Relaxed structures: Na2CdPb

In Na2CdPb, every Cd atom was replaced by Li or In. Each began in the structure of Na2CdPb, and the atoms and the lattice relaxed within its symmetry.

Na2CdPb (F-43m), relaxed in PBEsol (VASP):
{"group": "F-43m", "cell": {"a": 7.351}, "sites": [["Cd", "4d", 0.25, 0.25, 0.75], ["Na", "4b", 0, 0, 0.5], ["Na", "4c", 0.25, 0.25, 0.25], ["Pb", "4a", 0, 0, 0]]}

Na2CdPb (F-43m), relaxed in LDA (GPAW):
{"group": "F-43m", "cell": {"a": 7.186}, "sites": [["Cd", "4d", 0.25, 0.25, 0.75], ["Na", "4b", 0, 0, 0.5], ["Na", "4c", 0.25, 0.25, 0.25], ["Pb", "4a", 0, 0, 0]]}

Na2CdPb (F-43m), relaxed in r2SCAN+rVV10 (VASP):
{"group": "F-43m", "cell": {"a": 7.336}, "sites": [["Cd", "4d", 0.25, 0.25, 0.75], ["Na", "4b", 0, 0, 0.5], ["Na", "4c", 0.25, 0.25, 0.25], ["Pb", "4a", 0, 0, 0]]}

Na2LiPb (F-43m), relaxed in LDA (GPAW):
{"group": "F-43m", "cell": {"a": 7.194}, "sites": [["Li", "4d", 0.25, 0.25, 0.75], ["Na", "4b", 0, 0, 0.5], ["Na", "4c", 0.25, 0.25, 0.25], ["Pb", "4a", 0, 0, 0]]}

Na2LiPb (F-43m), relaxed in r2SCAN+rVV10 (VASP):
{"group": "F-43m", "cell": {"a": 7.353}, "sites": [["Li", "4d", 0.25, 0.25, 0.75], ["Na", "4b", 0, 0, 0.5], ["Na", "4c", 0.25, 0.25, 0.25], ["Pb", "4a", 0, 0, 0]]}

Na2InPb (F-43m), relaxed in LDA (GPAW):
{"group": "F-43m", "cell": {"a": 7.392}, "sites": [["In", "4d", 0.25, 0.25, 0.75], ["Na", "4b", 0, 0, 0.5], ["Na", "4c", 0.25, 0.25, 0.25], ["Pb", "4a", 0, 0, 0]]}

Na2InPb (F-43m), relaxed in r2SCAN+rVV10 (VASP):
{"group": "F-43m", "cell": {"a": 7.536}, "sites": [["In", "4d", 0.25, 0.25, 0.75], ["Na", "4b", 0, 0, 0.5], ["Na", "4c", 0.25, 0.25, 0.25], ["Pb", "4a", 0, 0, 0]]}

Na2InPb (F-43m), held on the lattice of Na2CdPb, relaxed in PBEsol (VASP):
{"group": "F-43m", "cell": {"a": 7.351}, "sites": [["In", "4d", 0.25, 0.25, 0.75], ["Na", "4b", 0, 0, 0.5], ["Na", "4c", 0.25, 0.25, 0.25], ["Pb", "4a", 0, 0, 0]]}

Na2InPb (F-43m), held on the lattice of Na2CdPb, relaxed in LDA (GPAW):
{"group": "F-43m", "cell": {"a": 7.185}, "sites": [["In", "4d", 0.25, 0.25, 0.75], ["Na", "4b", 0, 0, 0.5], ["Na", "4c", 0.25, 0.25, 0.25], ["Pb", "4a", 0, 0, 0]]}

Na2InPb (F-43m), held on the lattice of Na2CdPb, relaxed in r2SCAN+rVV10 (VASP):
{"group": "F-43m", "cell": {"a": 7.336}, "sites": [["In", "4d", 0.25, 0.25, 0.75], ["Na", "4b", 0, 0, 0.5], ["Na", "4c", 0.25, 0.25, 0.25], ["Pb", "4a", 0, 0, 0]]}
